Relaxed structures: LaYScAlO6

Biaxial strain was applied to LaYScAlO6 in the (0001) plane. Positive strain is tensile. Indices refer to the conventional cell of the ordered crystal (R3). The atoms and the rest of the lattice relaxed, so that the only stress is the imposed one.

LaYScAlO6 (R3), relaxed in PBEsol (VASP):
{"group": "R3", "cell": {"a": 5.509, "c": 13.277}, "sites": [["Al", "3a", 0, 0, 0.7486], ["La", "3a", 0, 0, 0.499], ["O", "9b", 0.0254, 0.5862, 0.5037], ["O", "9b", 0.0798, 0.3497, 0.3374], ["Sc", "3a", 0, 0, 0.25], ["Y", "3a", 0, 0, 0.9791]]}

LaYScAlO6 (R3), -0.8% biaxial strain in the (0001) plane, relaxed in PBEsol (VASP):
{"group": "R3", "cell": {"a": 5.465, "c": 13.357}, "sites": [["Al", "3a", 0, 0, 0.7487], ["La", "3a", 0, 0, 0.4976], ["O", "9b", 0.0249, 0.5842, 0.5036], ["O", "9b", 0.0801, 0.3488, 0.338], ["Sc", "3a", 0, 0, 0.25], ["Y", "3a", 0, 0, 0.9791]]}

LaYScAlO6 (R3), +0.8% biaxial strain in the (0001) plane, relaxed in PBEsol (VASP):
{"group": "R3", "cell": {"a": 5.553, "c": 13.205}, "sites": [["Al", "3a", 0, 0, 0.7486], ["La", "3a", 0, 0, 0.5002], ["O", "9b", 0.026, 0.5881, 0.5039], ["O", "9b", 0.0795, 0.3506, 0.3369], ["Sc", "3a", 0, 0, 0.2499], ["Y", "3a", 0, 0, 0.979]]}

LaYScAlO6 (R3), +1.6% biaxial strain in the (0001) plane, relaxed in PBEsol (VASP):
{"group": "R3", "cell": {"a": 5.597, "c": 13.141}, "sites": [["Al", "3a", 0, 0, 0.7486], ["La", "3a", 0, 0, 0.5013], ["O", "9b", 0.0265, 0.59, 0.5041], ["O", "9b", 0.0792, 0.3514, 0.3364], ["Sc", "3a", 0, 0, 0.2498], ["Y", "3a", 0, 0, 0.9788]]}

LaYScAlO6 (R3), +1.6% biaxial strain in the (0001) plane, other dimensions held, relaxed in PBEsol (VASP):
{"group": "R3", "cell": {"a": 5.597, "c": 13.277}, "sites": [["Al", "3a", 0, 0, 0.7484], ["La", "3a", 0, 0, 0.5007], ["O", "9b", 0.0269, 0.5901, 0.5045], ["O", "9b", 0.0787, 0.351, 0.3367], ["Sc", "3a", 0, 0, 0.25], ["Y", "3a", 0, 0, 0.9773]]}
